Relaxed structures: CaMnZn2

Films of CaMnZn2 with (100) faces were cut to different thicknesses. Each has the bulk's composition, and bare surfaces. Indices refer to the conventional cell of the ordered crystal (P4/nmm). The in-plane lattice was held at the bulk's, and all atoms relaxed.

The (100) surface of CaMnZn2 (P4/nmm), 4.0 Å film, spin-polarized, relaxed in PBEsol (VASP):
8
Lattice="4.0489 0 0 0 9.6062 0 0 0 15.0245" pbc="T T F"
Ca 2.024 1.308 5.401
Mn 0 9.106 6.906
Zn 2.024 7.555 7.422
Zn 0 5.798 7.473
Zn 0 2.051 7.603
Zn 2.024 3.808 7.552
Mn 2.024 0.5 8.119
Ca 0 8.298 9.623

The (100) surface of CaMnZn2 (P4/nmm), 6.1 Å film, spin-polarized, relaxed in PBEsol (VASP):
12
Lattice="4.0489 0 0 0 9.6062 0 0 0 17.049" pbc="T T F"
Ca 2.024 2.202 6.128
Zn 2.024 8.551 6.296
Zn 0 4.312 7.019
Mn 0 0.087 7.234
Mn 2.024 0.219 8.524
Zn 0 2.208 8.524
Zn 2.024 4.428 8.524
Ca 0 7.046 8.524
Mn 0 0.087 9.815
Zn 0 4.312 10.03
Zn 2.024 8.551 10.753
Ca 2.024 2.202 10.921

The (100) surface of CaMnZn2 (P4/nmm), 8.1 Å film, spin-polarized, relaxed in PBEsol (VASP):
16
Lattice="4.0489 0 0 0 9.6062 0 0 0 19.0734" pbc="T T F"
Ca 2.024 2.737 6.451
Zn 2.024 9.485 6.59
Ca 0 6.4 7.383
Mn 0 0.381 8.215
Zn 2.024 8.168 8.522
Zn 0 2.961 8.716
Zn 2.024 4.535 8.749
Mn 2.024 1.015 9.037
Mn 0 8.591 10.037
Zn 0 5.071 10.325
Zn 2.024 6.645 10.357
Zn 0 1.438 10.551
Mn 2.024 9.225 10.859
Ca 2.024 3.207 11.69
Zn 0 0.121 12.483
Ca 0 6.869 12.622
